Li3LaAg4 (Im-3m)

This crystal was derived from LiAg (Pm-3m) by replacing 25% of the Li by La in an ordered pattern.

Method
The geometry is from PBEsol (VASP, 520 eV cutoff) under symmetry constraints. Values from the machine-learned potential PET-OMAD-S follow a separate relaxation.

Computing times, on virtual CPUs of a shared server
Method | k-points | One run
PBEsol (VASP) | 8×8×8 | 2 min on 1 CPU
PET-OMAD-S | n/a | under 1 s on 1 CPU
One run is the wall time to compute the 8-atom cell from scratch, at fixed geometry with those k-points, plus any analysis of its bands, orbitals and charges, which differs between methods.

A machine-learned potential finds that this structure, once disturbed, distorts and gains at least 87 meV per atom. The density of states is a broadened average over interpolated bands, and can be 20% or more from the value at the Fermi level itself.

Structure
data_Li3LaAg4
_symmetry_space_group_name_H-M 'Im-3m'
_symmetry_Int_Tables_number 229
_cell_length_a 6.802
_cell_length_b 6.802
_cell_length_c 6.802
_cell_angle_alpha 90
_cell_angle_beta 90
_cell_angle_gamma 90
loop_
_atom_site_label
_atom_site_fract_x
_atom_site_fract_y
_atom_site_fract_z
La1 0 0 0
Li1 0 0 0.5
Ag1 0.25 0.25 0.25

Properties
Property | Method and value
Formation energy (eV/atom) | PBEsol gives −0.040, PET-OMAD-S gives −0.024
Volume per atom (Å³) | PBEsol gives 19.67, PET-OMAD-S gives 19.77
Bulk modulus (GPa) | PET-OMAD-S gives 38
Density of states within 0.4 eV of E_F (states/eV per atom) | PBEsol gives 0.46

It has no band gap in PBEsol.

Stability
At 0 K, PET-OMAD-S finds it unstable, with imaginary vibration at the zone centre (down to 52i cm⁻¹).